Relaxed structures: ScB12

Hydrostatic pressure was applied to ScB12. The atoms and the lattice relaxed at each pressure.

ScB12 (Fm-3m), relaxed in r2SCAN (VASP):
{"group": "Fm-3m", "cell": {"a": 7.403}, "sites": [["B", "48i", 0, 0.1693, 0.3307], ["Sc", "4a", 0, 0, 0]]}

ScB12 (Fm-3m), relaxed in WC (GPAW):
{"group": "Fm-3m", "cell": {"a": 7.369}, "sites": [["B", "48i", 0, 0.1693, 0.3307], ["Sc", "4a", 0, 0, 0]]}

ScB12 (Fm-3m), relaxed in BEEF-vdW (VASP):
{"group": "Fm-3m", "cell": {"a": 7.407}, "sites": [["B", "48i", 0, 0.1694, 0.3306], ["Sc", "4a", 0, 0, 0]]}

ScB12 (Fm-3m), at 1.5 GPa, relaxed in r2SCAN (VASP):
{"group": "Fm-3m", "cell": {"a": 7.387}, "sites": [["B", "48i", 0, 0.1693, 0.3307], ["Sc", "4a", 0, 0, 0]]}

ScB12 (Fm-3m), at 1.5 GPa, relaxed in PBEsol (VASP):
{"group": "Fm-3m", "cell": {"a": 7.362}, "sites": [["B", "48i", 0, 0.1692, 0.3308], ["Sc", "4a", 0, 0, 0]]}

ScB12 (Fm-3m), at 1.5 GPa, relaxed in WC (GPAW):
{"group": "Fm-3m", "cell": {"a": 7.353}, "sites": [["B", "48i", 0, 0.1693, 0.3307], ["Sc", "4a", 0, 0, 0]]}

ScB12 (Fm-3m), at 1.5 GPa, relaxed in BEEF-vdW (VASP):
{"group": "Fm-3m", "cell": {"a": 7.39}, "sites": [["B", "48i", 0, 0.1694, 0.3306], ["Sc", "4a", 0, 0, 0]]}

ScB12 (Fm-3m), at 3 GPa, relaxed in r2SCAN (VASP):
{"group": "Fm-3m", "cell": {"a": 7.371}, "sites": [["B", "48i", 0, 0.1693, 0.3307], ["Sc", "4a", 0, 0, 0]]}

ScB12 (Fm-3m), at 3 GPa, relaxed in PBEsol (VASP):
{"group": "Fm-3m", "cell": {"a": 7.346}, "sites": [["B", "48i", 0, 0.1693, 0.3307], ["Sc", "4a", 0, 0, 0]]}

ScB12 (Fm-3m), at 3 GPa, relaxed in WC (GPAW):
{"group": "Fm-3m", "cell": {"a": 7.337}, "sites": [["B", "48i", 0, 0.1693, 0.3307], ["Sc", "4a", 0, 0, 0]]}

ScB12 (Fm-3m), at 3 GPa, relaxed in BEEF-vdW (VASP):
{"group": "Fm-3m", "cell": {"a": 7.374}, "sites": [["B", "48i", 0, 0.1695, 0.3305], ["Sc", "4a", 0, 0, 0]]}

ScB12 (Fm-3m), at 4.5 GPa, relaxed in r2SCAN (VASP):
{"group": "Fm-3m", "cell": {"a": 7.355}, "sites": [["B", "48i", 0, 0.1693, 0.3307], ["Sc", "4a", 0, 0, 0]]}

ScB12 (Fm-3m), at 4.5 GPa, relaxed in PBEsol (VASP):
{"group": "Fm-3m", "cell": {"a": 7.331}, "sites": [["B", "48i", 0, 0.1693, 0.3307], ["Sc", "4a", 0, 0, 0]]}

ScB12 (Fm-3m), at 4.5 GPa, relaxed in WC (GPAW):
{"group": "Fm-3m", "cell": {"a": 7.322}, "sites": [["B", "48i", 0, 0.1693, 0.3307], ["Sc", "4a", 0, 0, 0]]}

ScB12 (Fm-3m), at 4.5 GPa, relaxed in BEEF-vdW (VASP):
{"group": "Fm-3m", "cell": {"a": 7.358}, "sites": [["B", "48i", 0, 0.1695, 0.3305], ["Sc", "4a", 0, 0, 0]]}

ScB12 (Fm-3m), at 6 GPa, relaxed in r2SCAN (VASP):
{"group": "Fm-3m", "cell": {"a": 7.34}, "sites": [["B", "48i", 0, 0.1693, 0.3307], ["Sc", "4a", 0, 0, 0]]}

ScB12 (Fm-3m), at 6 GPa, relaxed in PBEsol (VASP):
{"group": "Fm-3m", "cell": {"a": 7.315}, "sites": [["B", "48i", 0, 0.1693, 0.3307], ["Sc", "4a", 0, 0, 0]]}

ScB12 (Fm-3m), at 6 GPa, relaxed in WC (GPAW):
{"group": "Fm-3m", "cell": {"a": 7.307}, "sites": [["B", "48i", 0, 0.1693, 0.3307], ["Sc", "4a", 0, 0, 0]]}

ScB12 (Fm-3m), at 6 GPa, relaxed in BEEF-vdW (VASP):
{"group": "Fm-3m", "cell": {"a": 7.342}, "sites": [["B", "48i", 0, 0.1695, 0.3305], ["Sc", "4a", 0, 0, 0]]}
